Trigonal Sc3RhPt3 from first principles

The starting structure is a calculated one, made by putting other elements into a structure from the Materials Project or the Crystallography Open Database and relaxing it with the learned potential PET-OMat.

Our DFT code relaxed the cell in r2SCAN, with our DFT code's soft PAW datasets, plane waves to 500 eV, Gaussian smearing of 0.1 eV. That geometry also served for the hybrid HSE06 (our DFT code). A copy was also relaxed with PBEsol (our DFT code) and the machine-learned potential PET-MAD-S 1.6.

Computing times, on virtual CPUs of a shared AMD EPYC server
Method | k-points | One run
r2SCAN (our DFT code) | 7×7×7 | 50 s on 6 CPUs
r2SCAN (VASP) | 7×7×7 | not given
PBEsol (our DFT code) | 7×7×7 | 63 s on 2 CPUs
OFR2 (VASP) | 7×7×7 | not given
r2SCAN+SOC (our DFT code) | 7×7×7 | 1.7 min on 6 CPUs
HSE06 (our DFT code) | 7×7×7 | 69 s on 16 CPUs
HSE12s (our DFT code) | 7×7×7 | 82 s on 16 CPUs
PET-MAD-S 1.6 | n/a | under 1 s on 1 CPU
One run is the wall time to compute the 14-atom cell from scratch, at fixed geometry with those k-points, plus any analysis of its bands, orbitals and charges, which differs between methods.

HSE06 tends to make a metal's bands too wide and its moments too large, so a GGA is often nearer to measurement. The density of states is a broadened average over interpolated bands, and can be 20% or more from the value at the Fermi level itself. The k-mesh alone can make changes of about 3% in the density of states, so its trend here is hardly resolved.

data_Sc3RhPt3
_symmetry_space_group_name_H-M 'R-3'
_symmetry_Int_Tables_number 148
_cell_length_a 12.231
_cell_length_b 12.231
_cell_length_c 5.557
_cell_angle_alpha 90
_cell_angle_beta 90
_cell_angle_gamma 120
loop_
_atom_site_label
_atom_site_fract_x
_atom_site_fract_y
_atom_site_fract_z
Sc1 0.1728 0.2115 0.2312
Rh1 0 0 0
Rh2 0 0 0.5
Pt1 0.2565 0.0442 0.2831

Formation energy (eV/atom): r2SCAN gives −1.207, PBEsol gives −1.097, PET-MAD-S 1.6 gives −1.209
Bulk modulus (GPa): PBEsol gives 150, PET-MAD-S 1.6 gives 126
Density of states within 0.4 eV of E_F (states/eV per atom): r2SCAN gives 0.46, PBEsol gives 0.50, HSE06 gives 0.38
Shear modulus (GPa): PBEsol gives 28, PET-MAD-S 1.6 gives 20

At 0 K, PBEsol finds no imaginary vibration at the zone centre.